Relaxed structures: ScS

In ScS, a fraction x of the S atoms was replaced by N. Every composition used one cell of 8 atoms with 4 of these sites, and the atoms and the lattice relaxed.

Sc4S3N (Pm-3m), unstable to distortion according to a learned potential, relaxed in LDA (SIESTA):
{"group": "Pm-3m", "cell": {"a": 4.956}, "sites": [["N", "1a", 0, 0, 0], ["S", "3c", 0, 0.5, 0.5], ["Sc", "1b", 0.5, 0.5, 0.5], ["Sc", "3d", 0, 0, 0.5]]}

Sc2SN (P4/mmm), relaxed in PBEsol (VASP):
{"group": "P4/mmm", "cell": {"a": 3.426, "c": 4.84}, "sites": [["N", "1a", 0, 0, 0], ["S", "1d", 0.5, 0.5, 0.5], ["Sc", "1b", 0, 0, 0.5], ["Sc", "1c", 0.5, 0.5, 0]]}

Sc2SN (P4/mmm), relaxed in LDA (SIESTA):
{"group": "P4/mmm", "cell": {"a": 3.394, "c": 4.793}, "sites": [["N", "1a", 0, 0, 0], ["S", "1d", 0.5, 0.5, 0.5], ["Sc", "1b", 0, 0, 0.5], ["Sc", "1c", 0.5, 0.5, 0]]}

Sc4SN3 (Pm-3m), relaxed in PBE (Quantum ESPRESSO):
{"group": "Pm-3m", "cell": {"a": 4.707}, "sites": [["N", "3d", 0, 0, 0.5], ["S", "1b", 0.5, 0.5, 0.5], ["Sc", "1a", 0, 0, 0], ["Sc", "3c", 0, 0.5, 0.5]]}

Sc4SN3 (Pm-3m), relaxed in LDA (SIESTA):
{"group": "Pm-3m", "cell": {"a": 4.62}, "sites": [["N", "3d", 0, 0, 0.5], ["S", "1b", 0.5, 0.5, 0.5], ["Sc", "1a", 0, 0, 0], ["Sc", "3c", 0, 0.5, 0.5]]}
